Relaxed structures: BaMgPtGe2

Films of BaMgPtGe2 with (100) faces were cut to different thicknesses. Each has the bulk's composition, and bare surfaces. The in-plane lattice was held at the bulk's, and all atoms relaxed.

BaMgPtGe2 (I-4m2), relaxed in PBEsol:
{"group": "I-4m2", "cell": {"a": 4.396, "c": 11.134}, "sites": [["Ba", "2a", 0, 0, 0], ["Ge", "4e", 0, 0, 0.3802], ["Mg", "2d", 0, 0.5, 0.75], ["Pt", "2c", 0, 0.5, 0.25]]}

The (100) surface of BaMgPtGe2 (I-4m2), 4.4 Å film, relaxed in r2SCAN:
10
Lattice="4.4373 0 0 0 11.2576 0 0 0 15.1984" pbc="T T F"
Mg 0 8.921 5.81
Ge 2.219 10.427 6.237
Ba 2.219 4.854 6.365
Pt 2.219 8.133 7.286
Ge 2.219 1.438 7.362
Ge 0 7.067 7.836
Pt 0 2.504 7.912
Ba 0 10.483 8.833
Ge 0 4.799 8.961
Mg 2.219 3.292 9.388

The (100) surface of BaMgPtGe2 (I-4m2), 4.4 Å film, relaxed in PBEsol:
10
Lattice="4.3961 0 0 0 11.1347 0 0 0 15.1984" pbc="T T F"
Mg 0 8.789 5.777
Ge 2.198 10.317 6.202
Ba 2.198 4.811 6.429
Ge 2.198 1.435 7.331
Pt 2.198 8.051 7.3
Pt 0 2.484 7.899
Ge 0 7.003 7.867
Ba 0 10.378 8.769
Ge 0 4.75 8.996
Mg 2.198 3.222 9.421

The (100) surface of BaMgPtGe2 (I-4m2), 6.6 Å film, relaxed in r2SCAN:
15
Lattice="4.4373 0 0 0 11.2576 0 0 0 17.3967" pbc="T T F"
Ge 2.219 1.445 6.249
Ba 2.219 5.259 6.351
Ge 2.219 10.09 6.569
Mg 0 8.684 6.662
Pt 0 2.642 6.814
Ba 0 0.095 8.698
Mg 2.219 2.764 8.698
Ge 0 4.308 8.698
Ge 0 6.979 8.698
Pt 2.219 8.417 8.698
Pt 0 2.642 10.583
Mg 0 8.684 10.734
Ge 2.219 10.09 10.828
Ba 2.219 5.259 11.046
Ge 2.219 1.445 11.147

The (100) surface of BaMgPtGe2 (I-4m2), 6.6 Å film, relaxed in PBEsol:
15
Lattice="4.3961 0 0 0 11.1347 0 0 0 17.3967" pbc="T T F"
Ge 2.198 1.445 6.242
Ba 2.198 5.206 6.365
Mg 0 8.552 6.62
Ge 2.198 9.985 6.617
Pt 0 2.619 6.822
Ba 0 0.083 8.698
Mg 2.198 2.727 8.698
Ge 0 4.285 8.698
Ge 0 6.91 8.698
Pt 2.198 8.324 8.698
Pt 0 2.619 10.574
Mg 0 8.552 10.777
Ge 2.198 9.985 10.779
Ba 2.198 5.206 11.031
Ge 2.198 1.445 11.154

The (100) surface of BaMgPtGe2 (I-4m2), 8.8 Å film, relaxed in r2SCAN:
20
Lattice="4.4373 0 0 0 11.2576 0 0 0 19.5951" pbc="T T F"
Ge 2.219 1.527 6.4
Ba 2.219 5.079 6.405
Ge 2.219 10.252 6.518
Mg 0 8.824 6.555
Pt 0 2.61 6.984
Ge 0 6.891 8.335
Pt 2.219 8.416 8.458
Ba 0 0.094 8.795
Ge 0 4.219 8.872
Mg 2.219 2.748 9.026
Mg 0 8.377 10.569
Ge 2.219 9.848 10.723
Ba 2.219 5.723 10.8
Pt 0 2.787 11.137
Ge 2.219 1.262 11.26
Pt 2.219 8.238 12.611
Mg 2.219 3.195 13.04
Ge 0 4.624 13.077
Ge 0 7.156 13.195
Ba 0 10.708 13.191

The (100) surface of BaMgPtGe2 (I-4m2), 8.8 Å film, relaxed in PBEsol:
20
Lattice="4.3961 0 0 0 11.1347 0 0 0 19.5951" pbc="T T F"
Ge 2.198 1.528 6.391
Ba 2.198 5.038 6.431
Mg 0 8.684 6.523
Ge 2.198 10.13 6.566
Pt 0 2.61 6.995
Ge 0 6.813 8.361
Pt 2.198 8.305 8.501
Ba 0 0.079 8.771
Ge 0 4.205 8.891
Mg 2.198 2.712 9.003
Mg 0 8.279 10.592
Ge 2.198 9.773 10.704
Ba 2.198 5.647 10.824
Pt 0 2.738 11.094
Ge 2.198 1.246 11.234
Pt 2.198 8.178 12.6
Ge 0 4.563 13.029
Mg 2.198 3.117 13.072
Ge 0 7.095 13.204
Ba 0 10.605 13.164
